Relaxed structures: Cu7Al6

In Cu7Al6, one Cu atom in 28 (12-fold site) was replaced by Co, Pd or Ag. All runs used one cell of 52 atoms, in which the atoms and the lattice relaxed.

Co substituting for Cu (12-fold site) in Cu7Al6 (R-3m), 1 in 28, relaxed in r2SCAN:
52
Lattice="-4.8919 8.3999 0.0463 -4.8286 -8.3634 0 -0.0604 5.6105 8.4115" pbc="T T T"
Cu -2.428 -4.174 0.007
Cu -0.028 0.016 0.014
Al -4.787 -5.539 0.338
Al -7.252 -1.388 0.331
Al -2.425 -1.448 0.338
Al -4.846 2.798 0.334
Co -3.666 -3.459 2.015
Cu -6.102 -3.434 2.007
Cu -4.905 -1.362 2.007
Cu -6.108 0.74 1.995
Cu -3.662 0.728 2.026
Cu -1.246 0.72 2.023
Cu -7.311 2.822 2.029
Cu -2.461 2.807 2.026
Cu -6.099 4.92 2.029
Cu -3.695 4.92 1.995
Cu -8.533 0.758 2.05
Cu -4.923 7.011 2.05
Al -4.817 -5.454 2.949
Al -2.514 -1.464 2.949
Al -7.325 -1.347 2.97
Al -4.885 2.82 2.984
Al -4.839 -2.782 4.147
Al -4.893 0.033 4.241
Al -7.3 1.433 4.221
Al -2.452 1.416 4.194
Al -2.475 4.221 4.241
Al -7.368 4.254 4.202
Al -4.891 5.605 4.221
Al -4.917 8.414 4.257
Al -4.892 2.824 5.5
Al -7.334 7.032 5.498
Al -2.469 7.001 5.479
Al -4.928 11.199 5.498
Cu -4.868 -1.365 6.409
Cu -3.669 0.715 6.408
Cu -7.323 2.843 6.418
Cu -2.454 2.82 6.408
Cu -6.124 4.92 6.418
Cu -1.252 4.898 6.409
Cu -4.899 7.021 6.425
Cu -3.702 9.096 6.425
Cu -6.085 0.729 6.462
Cu -8.536 4.928 6.506
Cu -3.673 4.905 6.462
Cu -6.123 9.111 6.482
Al -7.369 7.024 8.14
Al -2.482 7.009 8.14
Al -4.939 11.233 8.14
Al -4.866 2.809 8.193
Cu -4.921 5.645 8.423
Cu -2.521 9.803 8.423

Co substituting for Cu (12-fold site) in Cu7Al6 (R-3m), 1 in 28, relaxed in PBEsol:
52
Lattice="-4.9027 8.4087 0.0632 -4.8308 -8.3671 0 -0.0781 5.6232 8.3899" pbc="T T T"
Cu -2.429 -4.176 0.007
Cu -0.041 0.024 0.014
Al -4.781 -5.547 0.317
Al -2.417 -1.453 0.317
Al -7.24 -1.398 0.319
Al -4.851 2.801 0.324
Co -3.676 -3.456 2.011
Cu -6.12 -3.427 2.018
Cu -4.923 -1.354 2.018
Cu -6.126 0.747 2
Cu -3.679 0.737 2.033
Cu -1.258 0.727 2.022
Cu -7.33 2.833 2.045
Cu -2.478 2.818 2.033
Cu -6.118 4.932 2.045
Cu -3.71 4.932 2
Cu -8.558 0.771 2.066
Cu -4.946 7.026 2.066
Al -4.834 -5.453 2.933
Al -2.525 -1.455 2.933
Al -7.348 -1.336 2.964
Al -4.903 2.831 2.978
Al -4.85 -2.778 4.141
Al -4.909 0.041 4.235
Al -7.318 1.439 4.221
Al -2.463 1.422 4.186
Al -2.49 4.231 4.235
Al -7.387 4.265 4.206
Al -4.905 5.618 4.221
Al -4.939 8.43 4.26
Al -4.905 2.832 5.504
Al -7.353 7.043 5.508
Al -2.482 7.011 5.481
Al -4.945 11.213 5.508
Cu -4.878 -1.362 6.383
Cu -3.679 0.72 6.386
Cu -2.464 2.826 6.386
Cu -7.34 2.851 6.4
Cu -6.139 4.931 6.4
Cu -1.26 4.905 6.383
Cu -4.915 7.032 6.413
Cu -3.716 9.107 6.413
Cu -6.1 0.735 6.455
Cu -8.556 4.94 6.518
Cu -3.687 4.915 6.455
Cu -6.143 9.125 6.484
Al -2.509 7.027 8.147
Al -4.884 2.82 8.203
Al -7.404 7.036 8.154
Al -4.965 11.261 8.154
Cu -4.948 5.658 8.41
Cu -2.543 9.823 8.41

Pd substituting for Cu (12-fold site) in Cu7Al6 (R-3m), 1 in 28, relaxed in r2SCAN:
52
Lattice="-4.9826 8.4449 0.0821 -4.8222 -8.3523 0 -0.1243 5.64 8.4295" pbc="T T T"
Cu -4.948 0.08 0.053
Cu -2.543 4.245 0.053
Al -4.762 -5.565 0.292
Al -2.384 -1.446 0.292
Al -7.369 -1.314 0.387
Al -4.889 2.823 0.357
Pd -3.717 -3.422 1.85
Cu -1.285 0.742 1.944
Cu -6.193 0.796 2.039
Cu -3.786 4.965 2.039
Cu -6.231 -3.356 2.091
Cu -5.031 -1.278 2.091
Cu -8.632 0.82 2.092
Cu -3.729 0.774 2.051
Cu -2.535 2.842 2.051
Cu -7.373 2.855 2.11
Cu -6.159 4.958 2.11
Cu -5.026 7.066 2.092
Al -4.907 -5.5 2.925
Al -2.513 -1.353 2.925
Al -7.43 -1.279 3.041
Al -4.952 2.859 3.034
Al -4.912 -2.732 4.205
Al -2.484 1.434 4.195
Al -4.955 0.089 4.282
Al -7.379 1.48 4.272
Al -2.555 4.247 4.282
Al -7.453 4.303 4.283
Al -4.971 5.651 4.272
Al -5.026 8.47 4.276
Al -4.924 2.843 5.545
Al -2.543 7.036 5.541
Al -7.452 7.07 5.513
Al -5.027 11.271 5.513
Cu -4.915 -1.327 6.423
Cu -3.69 0.726 6.435
Cu -2.474 2.833 6.435
Cu -1.309 4.92 6.423
Cu -6.22 9.159 6.426
Cu -7.412 2.897 6.464
Cu -8.652 4.995 6.52
Cu -6.215 4.97 6.464
Cu -4.99 7.063 6.455
Cu -3.789 9.142 6.455
Cu -6.143 0.785 6.551
Cu -3.752 4.928 6.551
Al -5.13 2.962 8.173
Al -7.488 7.104 8.178
Al -2.611 7.076 8.18
Al -5.074 11.285 8.178
Cu -9.899 5.715 8.505
Cu -7.302 9.784 8.474

Pd substituting for Cu (12-fold site) in Cu7Al6 (R-3m), 1 in 28, relaxed in PBEsol:
52
Lattice="-4.9949 8.4536 0.1065 -4.8235 -8.3546 0 -0.1492 5.6559 8.4125" pbc="T T T"
Cu -4.976 0.094 0.067
Cu -2.569 4.262 0.067
Al -4.727 -5.545 0.275
Al -2.385 -1.489 0.275
Al -4.878 2.816 0.345
Al -7.399 -1.298 0.391
Pd -3.73 -3.416 1.819
Cu -1.295 0.748 1.949
Cu -6.248 -3.349 2.103
Cu -5.047 -1.27 2.103
Cu -8.656 0.832 2.116
Cu -6.213 0.807 2.059
Cu -3.748 0.787 2.06
Cu -7.401 2.871 2.139
Cu -2.555 2.853 2.06
Cu -6.187 4.974 2.139
Cu -3.805 4.978 2.059
Cu -5.048 7.08 2.116
Al -4.926 -5.49 2.906
Al -2.532 -1.344 2.906
Al -7.446 -1.271 3.05
Al -4.975 2.872 3.034
Al -4.926 -2.726 4.197
Al -2.498 1.442 4.188
Al -4.974 0.099 4.282
Al -7.397 1.491 4.282
Al -7.483 4.32 4.291
Al -2.573 4.258 4.282
Al -4.99 5.66 4.282
Al -5.049 8.485 4.285
Al -7.478 7.083 5.528
Al -5.049 11.289 5.528
Al -4.936 2.85 5.557
Al -2.56 7.048 5.556
Cu -4.933 -1.317 6.409
Cu -3.697 0.729 6.413
Cu -2.48 2.837 6.413
Cu -1.326 4.93 6.409
Cu -5.007 7.073 6.445
Cu -6.24 9.173 6.426
Cu -3.805 9.154 6.445
Cu -7.434 2.911 6.456
Cu -8.682 5.013 6.529
Cu -6.238 4.982 6.456
Cu -6.161 0.802 6.563
Cu -3.775 4.934 6.563
Al -5.205 3.005 8.184
Al -7.521 7.13 8.201
Al -2.624 7.085 8.195
Al -5.112 11.303 8.201
Cu -9.94 5.739 8.514
Cu -7.313 9.792 8.48

Ag substituting for Cu (12-fold site) in Cu7Al6 (R-3m), 1 in 28, relaxed in r2SCAN:
52
Lattice="-4.9972 8.4579 0.0737 -4.8262 -8.3592 0 -0.1204 5.6423 8.4489" pbc="T T T"
Cu -4.987 0.092 0.06
Cu -2.573 4.272 0.06
Al -4.81 -5.641 0.279
Al -2.346 -1.373 0.279
Al -7.43 -1.283 0.394
Al -4.888 2.822 0.363
Ag -3.714 -3.429 1.744
Cu -1.284 0.741 1.896
Cu -3.734 0.776 2.048
Cu -2.539 2.846 2.048
Cu -6.223 -3.369 2.105
Cu -5.02 -1.286 2.105
Cu -8.639 0.817 2.086
Cu -6.201 0.798 2.064
Cu -7.393 2.865 2.131
Cu -6.178 4.97 2.131
Cu -3.792 4.971 2.064
Cu -5.027 7.073 2.086
Al -4.936 -5.566 2.935
Al -2.474 -1.301 2.935
Al -4.961 2.864 3.047
Al -7.427 -1.285 3.054
Al -4.936 -2.723 4.244
Al -2.488 1.436 4.203
Al -4.955 0.093 4.295
Al -7.387 1.48 4.282
Al -2.558 4.244 4.295
Al -7.453 4.303 4.317
Al -4.975 5.657 4.282
Al -5.038 8.481 4.271
Al -7.47 7.075 5.514
Al -5.036 11.291 5.514
Al -4.913 2.837 5.552
Al -2.544 7.042 5.551
Cu -4.922 -1.325 6.436
Cu -1.314 4.925 6.436
Cu -6.227 9.168 6.398
Cu -3.687 0.721 6.472
Cu -2.468 2.832 6.472
Cu -7.428 2.902 6.477
Cu -8.669 5.005 6.5
Cu -6.227 4.982 6.477
Cu -4.996 7.07 6.463
Cu -3.795 9.151 6.463
Cu -6.15 0.793 6.58
Cu -3.762 4.93 6.58
Al -5.242 3.027 8.134
Al -7.483 7.119 8.192
Al -2.646 7.1 8.18
Al -5.081 11.28 8.192
Cu -9.879 5.704 8.5
Cu -7.229 9.746 8.477

Ag substituting for Cu (12-fold site) in Cu7Al6 (R-3m), 1 in 28, relaxed in PBEsol:
52
Lattice="-5.0046 8.4648 0.0891 -4.8284 -8.363 0 -0.1354 5.6536 8.4293" pbc="T T T"
Cu -5.006 0.104 0.07
Cu -2.593 4.283 0.07
Al -4.79 -5.64 0.262
Al -2.339 -1.395 0.262
Al -4.883 2.819 0.346
Al -7.457 -1.27 0.386
Ag -3.721 -3.427 1.721
Cu -1.291 0.745 1.89
Cu -6.232 -3.367 2.11
Cu -5.029 -1.282 2.11
Cu -8.656 0.824 2.1
Cu -6.214 0.804 2.079
Cu -3.747 0.784 2.055
Cu -2.553 2.853 2.055
Cu -3.803 4.98 2.079
Cu -5.042 7.084 2.1
Cu -7.412 2.876 2.151
Cu -6.197 4.981 2.151
Al -4.947 -5.556 2.917
Al -2.49 -1.301 2.917
Al -4.977 2.873 3.043
Al -7.436 -1.282 3.052
Al -4.942 -2.722 4.231
Al -2.496 1.441 4.194
Al -4.966 0.1 4.292
Al -7.399 1.486 4.285
Al -7.471 4.314 4.317
Al -2.569 4.251 4.292
Al -4.986 5.664 4.285
Al -5.05 8.491 4.271
Al -7.485 7.085 5.521
Al -5.05 11.303 5.521
Al -4.92 2.841 5.56
Al -2.554 7.05 5.557
Cu -4.934 -1.32 6.415
Cu -1.323 4.933 6.415
Cu -5.007 7.077 6.448
Cu -6.241 9.179 6.387
Cu -3.804 9.161 6.448
Cu -3.692 0.724 6.453
Cu -2.473 2.836 6.453
Cu -7.443 2.91 6.466
Cu -8.688 5.016 6.49
Cu -6.241 4.991 6.466
Cu -6.163 0.802 6.581
Cu -3.776 4.937 6.581
Al -5.291 3.055 8.141
Al -7.5 7.14 8.208
Al -2.661 7.112 8.186
Al -5.105 11.288 8.208
Cu -9.9 5.716 8.493
Cu -7.235 9.753 8.474
